Orthorhombic Tm2Ni7AsP3 from first principles

The starting structure is that of Pr2Ni7P4 (Pmn21), with Pr replaced by Tm, and the P on one of its sites replaced by As.

Method
VASP relaxed the atoms and the lattice in PBE, with PBE PAW potentials (P, Ni_pv, As, Tm_3), a 520 eV cutoff, Gaussian smearing of 0.1 eV and 7×3×3 k-points along the computed cell's own vectors. The spins are collinear and spin–orbit coupling is left out, so no moment has an orbital part. An atom's moment is the part within a sphere round it, so the atoms' moments needn't add up to the cell's.

Computing times, on virtual CPUs of a shared server
Method | k-points | Work | Runs | Total CPU time
PBE (VASP) | 7×3×3 | 1 cell of 26 atoms, relaxed | 4 | 7.3 h
A total includes any relaxation, mostly from another method's geometry, and further runs for band edges, spin states, other properties or references, whose cells and meshes can differ.

The 4f electrons of Tm are frozen in the core, as in Tm³⁺, so no computed moment includes theirs. By Hund's rules the free ion has 7 μB, from spin and orbit together, and a crystal's field can lower that. The PBE formation energy is against the pure elements, each relaxed by the same method, and has no fitted corrections. In a test on known compounds, such values lay typically 0.05 eV per atom from measured enthalpies, and over 0.18 in one case of ten. It doesn't show whether the crystal is stable against other compounds.

Results
Property | Method and value
Net spin moment of the 26-atom cell, without the 4f electrons of Tm | PBE gives 0.00 μB
Formation energy | PBE gives −0.822 eV/atom
Volume | PBE gives 13.46 Å³ per atom

In PBE the state given has no atom with a moment of 0.1 μB or more, and no gap or one of under 0.1 eV. Its spins started with sizes of 1.5 μB on Ni. The crystal was first relaxed from a start with parallel spins, and two other patterns of signs were then tried at that geometry. Both ended with much the same moments as the first. An order that wasn't tried may lie lower. The relaxation kept the symmetry of the atoms and their starting spins. Any distortions of under 0.02 Å were then averaged out.

Structure
The crystal is orthorhombic (Pmn21). Its 26-atom cell in JSON:
{"lattice_angstrom": [[3.7035, 0.0, 0.0], [0.0, 9.1802, 0.0], [0.0, 0.0, 10.2899]], "species": ["P", "P", "P", "P", "P", "P", "Ni", "Ni", "Ni", "Ni", "Ni", "Ni", "Ni", "Ni", "Ni", "Ni", "Ni", "Ni", "Ni", "Ni", "As", "As", "Tm", "Tm", "Tm", "Tm"], "fractional": [[0.0, 0.5212, 0.7185], [0.5, 0.4788, 0.2185], [0.0, 0.8184, 0.2877], [0.5, 0.1816, 0.7877], [0.0, 0.1932, 0.4642], [0.5, 0.8068, 0.9642], [0.0, 0.5818, 0.3105], [0.5, 0.4182, 0.8105], [0.0, 0.3176, 0.2744], [0.5, 0.6824, 0.7744], [0.0, 0.2574, 0.9004], [0.5, 0.7426, 0.4004], [0.0, 0.8904, 0.0812], [0.5, 0.1096, 0.5812], [0.0, 0.9466, 0.4736], [0.5, 0.0534, 0.9736], [0.0, 0.2795, 0.6666], [0.5, 0.7205, 0.1666], [0.0, 0.6846, 0.568], [0.5, 0.3154, 0.068], [0.0, 0.1508, 0.0988], [0.5, 0.8492, 0.5988], [0.0, 0.5612, 0.9997], [0.5, 0.4388, 0.4997], [0.0, 0.9452, 0.7876], [0.5, 0.0548, 0.2876]]}

Spin moments in μB, without the 4f electrons of Tm, in the same order of atoms:
PBE: 0.00 0.00 0.00 0.00 0.00 0.00 0.00 0.00 0.00 0.00 0.00 0.00 0.00 0.00 0.00 0.00 0.00 0.00 0.00 0.00 0.00 0.00 0.00 0.00 0.00 0.00